Relaxed structures: LaYNi4Ga2

Biaxial strain was applied to LaYNi4Ga2 in the (0001) plane. Positive strain is tensile. Indices refer to the conventional cell of the ordered crystal (P-6m2). The atoms and the rest of the lattice relaxed, so that the only stress is the imposed one.

LaYNi4Ga2 (P-6m2), relaxed in LDA (VASP):
{"group": "P-6m2", "cell": {"a": 4.083, "c": 8.977}, "sites": [["Ga", "2h", "1/3", "2/3", 0.2642], ["La", "1e", "2/3", "1/3", 0], ["Ni", "2g", 0, 0, 0.2034], ["Ni", "2i", "2/3", "1/3", 0.3132], ["Y", "1b", 0, 0, 0.5]]}

LaYNi4Ga2 (P-6m2), relaxed in HSE06 (our DFT code):
{"group": "P-6m2", "cell": {"a": 4.171, "c": 9.122}, "sites": [["Ga", "2h", "1/3", "2/3", 0.2631], ["La", "1e", "2/3", "1/3", 0], ["Ni", "2g", 0, 0, 0.2046], ["Ni", "2i", "2/3", "1/3", 0.3131], ["Y", "1b", 0, 0, 0.5]]}

LaYNi4Ga2 (P-6m2), +1.2% biaxial strain in the (0001) plane, relaxed in r2SCAN (our DFT code):
{"group": "P-6m2", "cell": {"a": 4.188, "c": 9.191}, "sites": [["Ga", "2h", "1/3", "2/3", 0.2637], ["La", "1e", "2/3", "1/3", 0], ["Ni", "2g", 0, 0, 0.2089], ["Ni", "2i", "2/3", "1/3", 0.3078], ["Y", "1b", 0, 0, 0.5]]}

LaYNi4Ga2 (P-6m2), +1.2% biaxial strain in the (0001) plane, relaxed in PBEsol (our DFT code):
{"group": "P-6m2", "cell": {"a": 4.174, "c": 8.99}, "sites": [["Ga", "2h", "1/3", "2/3", 0.2634], ["La", "1e", "2/3", "1/3", 0], ["Ni", "2g", 0, 0, 0.204], ["Ni", "2i", "2/3", "1/3", 0.3111], ["Y", "1b", 0, 0, 0.5]]}

LaYNi4Ga2 (P-6m2), +1.2% biaxial strain in the (0001) plane, relaxed in LDA (VASP):
{"group": "P-6m2", "cell": {"a": 4.132, "c": 8.871}, "sites": [["Ga", "2h", "1/3", "2/3", 0.2645], ["La", "1e", "2/3", "1/3", 0], ["Ni", "2g", 0, 0, 0.2031], ["Ni", "2i", "2/3", "1/3", 0.3124], ["Y", "1b", 0, 0, 0.5]]}

LaYNi4Ga2 (P-6m2), +1.2% biaxial strain in the (0001) plane, relaxed in HSE06 (our DFT code):
{"group": "P-6m2", "cell": {"a": 4.221, "c": 9.031}, "sites": [["Ga", "2h", "1/3", "2/3", 0.2634], ["La", "1e", "2/3", "1/3", 0], ["Ni", "2g", 0, 0, 0.2044], ["Ni", "2i", "2/3", "1/3", 0.3128], ["Y", "1b", 0, 0, 0.5]]}

LaYNi4Ga2 (P-6m2), +2.4% biaxial strain in the (0001) plane, relaxed in r2SCAN (our DFT code):
{"group": "P-6m2", "cell": {"a": 4.238, "c": 9.083}, "sites": [["Ga", "2h", "1/3", "2/3", 0.264], ["La", "1e", "2/3", "1/3", 0], ["Ni", "2g", 0, 0, 0.2083], ["Ni", "2i", "2/3", "1/3", 0.3075], ["Y", "1b", 0, 0, 0.5]]}

LaYNi4Ga2 (P-6m2), +2.4% biaxial strain in the (0001) plane, relaxed in PBEsol (our DFT code):
{"group": "P-6m2", "cell": {"a": 4.224, "c": 8.89}, "sites": [["Ga", "2h", "1/3", "2/3", 0.2639], ["La", "1e", "2/3", "1/3", 0], ["Ni", "2g", 0, 0, 0.2035], ["Ni", "2i", "2/3", "1/3", 0.311], ["Y", "1b", 0, 0, 0.5]]}

LaYNi4Ga2 (P-6m2), +2.4% biaxial strain in the (0001) plane, relaxed in LDA (VASP):
{"group": "P-6m2", "cell": {"a": 4.181, "c": 8.774}, "sites": [["Ga", "2h", "1/3", "2/3", 0.2646], ["La", "1e", "2/3", "1/3", 0], ["Ni", "2g", 0, 0, 0.2027], ["Ni", "2i", "2/3", "1/3", 0.3121], ["Y", "1b", 0, 0, 0.5]]}

LaYNi4Ga2 (P-6m2), +2.4% biaxial strain in the (0001) plane, relaxed in HSE06 (our DFT code):
{"group": "P-6m2", "cell": {"a": 4.271, "c": 8.938}, "sites": [["Ga", "2h", "1/3", "2/3", 0.2636], ["La", "1e", "2/3", "1/3", 0], ["Ni", "2g", 0, 0, 0.2039], ["Ni", "2i", "2/3", "1/3", 0.3126], ["Y", "1b", 0, 0, 0.5]]}

LaYNi4Ga2 (P-6m2), +3.6% biaxial strain in the (0001) plane, relaxed in r2SCAN (our DFT code):
{"group": "P-6m2", "cell": {"a": 4.288, "c": 8.992}, "sites": [["Ga", "2h", "1/3", "2/3", 0.264], ["La", "1e", "2/3", "1/3", 0], ["Ni", "2g", 0, 0, 0.2079], ["Ni", "2i", "2/3", "1/3", 0.3071], ["Y", "1b", 0, 0, 0.5]]}

LaYNi4Ga2 (P-6m2), +3.6% biaxial strain in the (0001) plane, relaxed in PBEsol (our DFT code):
{"group": "P-6m2", "cell": {"a": 4.273, "c": 8.793}, "sites": [["Ga", "2h", "1/3", "2/3", 0.264], ["La", "1e", "2/3", "1/3", 0], ["Ni", "2g", 0, 0, 0.2026], ["Ni", "2i", "2/3", "1/3", 0.3112], ["Y", "1b", 0, 0, 0.5]]}

LaYNi4Ga2 (P-6m2), +3.6% biaxial strain in the (0001) plane, relaxed in LDA (VASP):
{"group": "P-6m2", "cell": {"a": 4.23, "c": 8.678}, "sites": [["Ga", "2h", "1/3", "2/3", 0.2646], ["La", "1e", "2/3", "1/3", 0], ["Ni", "2g", 0, 0, 0.2018], ["Ni", "2i", "2/3", "1/3", 0.3123], ["Y", "1b", 0, 0, 0.5]]}

LaYNi4Ga2 (P-6m2), +3.6% biaxial strain in the (0001) plane, relaxed in HSE06 (our DFT code):
{"group": "P-6m2", "cell": {"a": 4.321, "c": 8.848}, "sites": [["Ga", "2h", "1/3", "2/3", 0.2638], ["La", "1e", "2/3", "1/3", 0], ["Ni", "2g", 0, 0, 0.2032], ["Ni", "2i", "2/3", "1/3", 0.3126], ["Y", "1b", 0, 0, 0.5]]}

LaYNi4Ga2 (P-6m2), +3.6% biaxial strain in the (0001) plane, other dimensions held, relaxed in r2SCAN (our DFT code):
{"group": "P-6m2", "cell": {"a": 4.288, "c": 9.32}, "sites": [["Ga", "2h", "1/3", "2/3", 0.2628], ["La", "1e", "2/3", "1/3", 0], ["Ni", "2g", 0, 0, 0.2138], ["Ni", "2i", "2/3", "1/3", 0.302], ["Y", "1b", 0, 0, 0.5]]}

LaYNi4Ga2 (P-6m2), +3.6% biaxial strain in the (0001) plane, other dimensions held, relaxed in PBEsol (our DFT code):
{"group": "P-6m2", "cell": {"a": 4.273, "c": 9.092}, "sites": [["Ga", "2h", "1/3", "2/3", 0.2633], ["La", "1e", "2/3", "1/3", 0], ["Ni", "2g", 0, 0, 0.2089], ["Ni", "2i", "2/3", "1/3", 0.3056], ["Y", "1b", 0, 0, 0.5]]}

LaYNi4Ga2 (P-6m2), +3.6% biaxial strain in the (0001) plane, other dimensions held, relaxed in LDA (VASP):
{"group": "P-6m2", "cell": {"a": 4.23, "c": 8.977}, "sites": [["Ga", "2h", "1/3", "2/3", 0.2638], ["La", "1e", "2/3", "1/3", 0], ["Ni", "2g", 0, 0, 0.2081], ["Ni", "2i", "2/3", "1/3", 0.3065], ["Y", "1b", 0, 0, 0.5]]}

LaYNi4Ga2 (P-6m2), +3.6% biaxial strain in the (0001) plane, other dimensions held, relaxed in HSE06 (our DFT code):
{"group": "P-6m2", "cell": {"a": 4.321, "c": 9.123}, "sites": [["Ga", "2h", "1/3", "2/3", 0.2629], ["La", "1e", "2/3", "1/3", 0], ["Ni", "2g", 0, 0, 0.2082], ["Ni", "2i", "2/3", "1/3", 0.3085], ["Y", "1b", 0, 0, 0.5]]}
